Relaxed structures: CoSi2

Films of CoSi2 with (111) faces were cut to different thicknesses. Each has the bulk's composition, and bare surfaces. The in-plane lattice was held at the bulk's, and all atoms relaxed.

The (111) surface of CoSi2 (Fm-3m), 6.1 Å film, relaxed in LDA (GPAW):
6
Lattice="3.7373 0 0 -1.8686 3.2366 0 0 0 17.5777" pbc="T T F"
Si 0 0 6.591
Co 1.869 1.079 7.258
Si 0 2.158 8.045
Si 1.869 1.079 9.532
Co 0 2.158 10.32
Si 0 0 10.987

The (111) surface of CoSi2 (Fm-3m), 9.2 Å film, relaxed in LDA (GPAW):
9
Lattice="3.7373 0 0 -1.8686 3.2366 0 0 0 20.6295" pbc="T T F"
Si 0 0 6.531
Co 1.869 1.079 7.213
Si 0 2.158 8.022
Si 1.869 1.079 9.493
Co 0 2.158 10.315
Si 0 0 11.136
Si 0 2.158 12.608
Co 0 0 13.417
Si 1.869 1.079 14.098
